Relaxed structures: GeC3O8

In GeC3O8, one C atom in 6 (site 2 of 2) was replaced by B, Al or Ga. All runs used one cell of 24 atoms, in which the atoms and the lattice relaxed.

Al substituting for C (site 2 of 2) in GeC3O8 (C2), 1 in 6, spin-polarized, relaxed in PBEsol (VASP):
{"group": "C2", "cell": {"a": 13.749, "b": 6.383, "c": 6.267, "beta": 116.53}, "sites": [["Al", "2a", 0, 0.3143, 0], ["C", "2b", 0, 0.7974, 0.5], ["C", "4c", 0.1193, 0.5182, 0.4513], ["C", "4c", 0.1222, 0.9845, 0.915], ["Ge", "4c", 0.2485, 0.1976, 0.7371], ["O", "4c", 0.0142, 0.9372, 0.6879], ["O", "4c", 0.0454, 0.4968, 0.2307], ["O", "4c", 0.0956, 0.6891, 0.5748], ["O", "4c", 0.1039, 0.1642, 0.9921], ["O", "4c", 0.128, 0.3421, 0.5923], ["O", "4c", 0.1286, 0.8159, 0.0594], ["O", "4c", 0.2108, 0.9855, 0.8697], ["O", "4c", 0.2247, 0.5631, 0.4789]]}
